Relaxed structures: CsLiSO4

In CsLiSO4, one Cs atom in 4 was replaced by Ca, Rb or Ba. All runs used one cell of 28 atoms, in which the atoms and the lattice relaxed.

Rb substituting for Cs in CsLiSO4 (P63), 1 in 4, relaxed in PBE (VASP):
28
Lattice="5.4662 0 0 -2.7331 4.7339 0 0 0 18.0527" pbc="T T T"
O 0 3.156 0.298
S 0 3.156 1.793
O -0.881 2.054 2.283
O 1.395 2.944 2.283
O -0.514 4.47 2.283
Li 2.733 1.578 2.763
Rb 0 0 4.393
O 2.733 1.578 4.708
S 2.733 1.578 6.198
O 3.208 0.249 6.686
O 1.345 1.831 6.686
O 3.646 2.654 6.686
Li 0 3.156 7.218
Cs 0 0 8.891
O 0 3.156 9.246
S 0 3.156 10.74
O -0.947 2.114 11.231
O 1.376 2.857 11.231
O -0.429 4.497 11.231
Li 2.733 1.578 11.775
Cs 0 0 13.42
O 2.733 1.578 13.793
S 2.733 1.578 15.287
O 3.158 0.236 15.777
O 1.358 1.881 15.777
O 3.683 2.617 15.777
Li 0 3.156 16.328
Cs 0 0 17.955

Ba substituting for Cs in CsLiSO4 (P63), 1 in 4, spin-polarized, relaxed in PBE (VASP):
28
Lattice="5.3714 0 0 -2.6857 4.6517 0 0 0 18.9573" pbc="T T T"
O 0 3.101 0.386
S 0 3.101 1.875
O -0.788 1.922 2.365
O 1.415 3.008 2.365
O -0.627 4.373 2.365
Li 2.686 1.551 2.828
Ba 0 0 4.533
O 2.686 1.551 4.833
S 2.686 1.551 6.341
Li 0 3.101 6.602
O 3.397 0.327 6.822
O 1.271 1.546 6.822
O 3.389 2.778 6.822
Cs 0 0 9.449
O 0 3.101 10.026
S 0 3.101 11.512
O -0.9 2.02 12.018
O 1.386 2.862 12.018
O -0.486 4.421 12.018
Li 2.686 1.551 12.506
Cs 0 0 14.174
O 2.686 1.551 14.666
S 2.686 1.551 16.153
O 3.144 0.223 16.656
O 1.307 1.817 16.656
O 3.606 2.611 16.656
Li 0 3.101 17.148
Cs 0 0 18.786
